Relaxed structures: LiNbO2

In LiNbO2, one Li atom in 8 was replaced by Al or Ni. All runs used one cell of 32 atoms, in which the atoms and the lattice relaxed.

Al substituting for Li in LiNbO2 (P63/mmc), 1 in 8, relaxed in r2SCAN (VASP):
{"group": "P-3m1", "cell": {"a": 5.78, "c": 10.494}, "sites": [["Al", "1a", 0, 0, 0], ["Li", "1b", 0, 0, 0.5], ["Li", "3e", 0, 0.5, 0], ["Li", "3f", 0, 0.5, 0.5], ["Nb", "2d", "1/3", "2/3", 0.7502], ["Nb", "6i", 0.1666, 0.3331, 0.2505], ["O", "2d", "1/3", "2/3", 0.1214], ["O", "2d", "1/3", "2/3", 0.3776], ["O", "6i", 0.1556, 0.3112, 0.8899], ["O", "6i", 0.1675, 0.3351, 0.6215]]}

Al substituting for Li in LiNbO2 (P63/mmc), 1 in 8, relaxed in PBEsol (VASP):
{"group": "P-3m1", "cell": {"a": 5.759, "c": 10.483}, "sites": [["Al", "1a", 0, 0, 0], ["Li", "1b", 0, 0, 0.5], ["Li", "3e", 0, 0.5, 0], ["Li", "3f", 0, 0.5, 0.5], ["Nb", "2d", "1/3", "2/3", 0.749], ["Nb", "6i", 0.1665, 0.3329, 0.2506], ["O", "2d", "1/3", "2/3", 0.1222], ["O", "2d", "1/3", "2/3", 0.3768], ["O", "6i", 0.1564, 0.3128, 0.8881], ["O", "6i", 0.1674, 0.3349, 0.6219]]}

Ni substituting for Li in LiNbO2 (P63/mmc), 1 in 8, spin-polarized, relaxed in r2SCAN (VASP):
{"group": "P-3m1", "cell": {"a": 5.819, "c": 10.483}, "sites": [["Li", "1b", 0, 0, 0.5], ["Li", "3e", 0, 0.5, 0], ["Li", "3f", 0, 0.5, 0.5], ["Nb", "2d", "1/3", "2/3", 0.7471], ["Nb", "6i", 0.167, 0.334, 0.2516], ["Ni", "1a", 0, 0, 0], ["O", "2d", "1/3", "2/3", 0.1242], ["O", "2d", "1/3", "2/3", 0.3779], ["O", "6i", 0.1663, 0.3327, 0.6219], ["O", "6i", 0.1688, 0.3377, 0.8751]]}

Ni substituting for Li in LiNbO2 (P63/mmc), 1 in 8, spin-polarized, relaxed in PBEsol (VASP):
{"group": "P-3m1", "cell": {"a": 5.797, "c": 10.447}, "sites": [["Li", "1b", 0, 0, 0.5], ["Li", "3e", 0, 0.5, 0], ["Li", "3f", 0, 0.5, 0.5], ["Nb", "2d", "1/3", "2/3", 0.7472], ["Nb", "6i", 0.1669, 0.3337, 0.2511], ["Ni", "1a", 0, 0, 0], ["O", "2d", "1/3", "2/3", 0.1246], ["O", "2d", "1/3", "2/3", 0.3771], ["O", "6i", 0.1662, 0.3323, 0.6226], ["O", "6i", 0.1693, 0.3387, 0.8742]]}
